Crystal record: Ag2BiInS4 (Pmn21)

The starting structure is a calculated one from the Alexandria database (agm004786742).

The geometry is from r2SCAN (our DFT code, 500 eV cutoff) under symmetry constraints. Values from PBEsol (our DFT code) and the machine-learned potential PET-MAD-S 1.6 follow a separate relaxation.

Computing times, on virtual CPUs of a shared AMD EPYC server
Method | k-points | One run
r2SCAN (our DFT code) | 3×4×4 | 82 s on 2 CPUs
r2SCAN (VASP) | 3×4×4 | not given
PBEsol (our DFT code) | 3×4×4 | 1.9 min on 1 CPU
r2SCAN+D3(BJ) (VASP) | 3×4×4 | not given
TASK (VASP) | 3×4×4 | not given
HSE06 (VASP) | 2×2×2 | not given
PET-MAD-S 1.6 | n/a | under 1 s on 1 CPU
One run is the wall time to compute the 16-atom cell from scratch, at fixed geometry with those k-points, plus any analysis of its bands, orbitals and charges, which differs between methods. Semilocal runs correct the energies, forces and stresses of HSE06 (VASP) for a coarse k-mesh, and a single run's time leaves them out.

The formation energy's elemental references include the S8 molecule.

The crystal is orthorhombic (Pmn21). Its primitive cell in extended XYZ format, in Å:
16
Lattice="-9.1976 0 0 0 6.8527 0 0 0 -6.53" pbc="T T T"
S 0 4.659 -5.731
S -4.599 2.193 -2.466
S 0 2.321 -2.481
S -4.599 4.531 -5.746
S -7.16 1.183 -5.741
S -6.637 5.67 -2.476
S -2.038 1.183 -5.741
S -2.561 5.67 -2.476
Ag -6.872 5.567 -6.468
Ag -6.924 1.286 -3.203
Ag -2.326 5.567 -6.468
Ag -2.273 1.286 -3.203
In 0 2.291 -6.492
In -4.599 4.562 -3.227
Bi 0 4.861 -3.111
Bi -4.599 1.992 -6.376

In has 4 S at 2.44 to 2.52 Å; Ag has 4 S at 2.55 to 2.60 Å; Bi has 4 S at 2.62 to 2.76 Å.

Property | Method and value
Formation energy (eV/atom) | r2SCAN gives −0.403, PBEsol gives −0.290, PET-MAD-S 1.6 gives −0.407
Bulk modulus (GPa) | PBEsol gives 53, PET-MAD-S 1.6 gives 39
Shear modulus (GPa) | PBEsol gives 7, PET-MAD-S 1.6 gives 9

At 0 K, PBEsol finds no imaginary vibration at the zone centre.